Relaxed structures: AlNO4

In AlNO4, every Al atom was replaced by Ga or In. Each began in the structure of AlNO4, and the atoms and the lattice relaxed within its symmetry.

GaNO4 (P3221), held on the lattice of AlNO4, relaxed in PBE (VASP):
{"group": "P3_221", "cell": {"a": 4.49, "c": 10.564}, "sites": [["Ga", "3a", 0, 0.4651, "1/3"], ["N", "3b", 0, 0.4689, "5/6"], ["O", "6c", 0.0298, 0.6565, 0.7265], ["O", "6c", 0.1415, 0.7131, 0.181]]}
